Relaxed structures: PtSTe

Films of PtSTe with (11-20) faces were cut to different thicknesses. Each has the bulk's composition, and bare surfaces. The in-plane lattice was held at the bulk's, and all atoms relaxed.

PtSTe (P3m1), relaxed in PBEsol (Quantum ESPRESSO):
{"group": "P3m1", "cell": {"a": 3.832, "c": 4.754}, "sites": [["Pt", "1b", "1/3", "2/3", 0.9783], ["S", "1a", 0, 0, 0.7408], ["Te", "1c", "2/3", "1/3", 0.2809]]}

The (11-20) surface of PtSTe (P3m1), 3.8 Å film, relaxed in PBEsol (Quantum ESPRESSO):
6
Lattice="4.7543 0 0 0 6.6368 0 0 0 14.9188" pbc="T T F"
Te 3.32 6.083 5.98
S 1.453 2.766 7.366
Pt 4.735 1.106 7.458
Pt 4.735 4.425 7.461
S 1.453 6.084 7.553
Te 3.32 2.765 8.939

The (11-20) surface of PtSTe (P3m1), 5.8 Å film, relaxed in PBEsol (Quantum ESPRESSO):
9
Lattice="4.7543 0 0 0 6.6368 0 0 0 16.8375" pbc="T T F"
Te 3.409 5.683 6.542
Pt 0.153 1.138 6.723
S 1.246 3.165 6.725
Te 3.196 2.314 8.419
Pt 0.049 4.4 8.419
S 1.402 6.498 8.419
Pt 0.153 1.138 10.114
S 1.246 3.165 10.113
Te 3.409 5.683 10.295

The (11-20) surface of PtSTe (P3m1), 7.7 Å film, relaxed in PBEsol (Quantum ESPRESSO):
12
Lattice="4.7543 0 0 0 6.6368 0 0 0 18.7563" pbc="T T F"
Te 3.726 5.568 6.335
S 1.077 3.273 6.612
Pt 0.208 1.167 6.754
Te 3.27 2.276 8.436
Pt 0.023 4.412 8.471
S 1.205 6.532 8.524
S 1.205 3.214 10.232
Pt 0.023 1.094 10.285
Te 3.27 5.595 10.321
Pt 0.208 4.486 12.002
S 1.077 6.591 12.145
Te 3.726 2.249 12.421

The (11-20) surface of PtSTe (P3m1), 9.6 Å film, relaxed in PBEsol (Quantum ESPRESSO):
15
Lattice="4.7543 0 0 0 6.6368 0 0 0 20.675" pbc="T T F"
Te 3.695 5.632 6.379
S 1.167 3.276 6.641
Pt 0.259 1.185 6.795
Te 3.292 2.258 8.404
Pt 0.038 4.404 8.448
S 1.21 6.521 8.524
Pt 0.007 1.081 10.338
S 1.127 3.231 10.338
Te 3.313 5.551 10.338
Pt 0.038 4.404 12.227
S 1.21 6.521 12.151
Te 3.292 2.258 12.271
Pt 0.259 1.185 13.88
S 1.167 3.276 14.034
Te 3.695 5.632 14.296
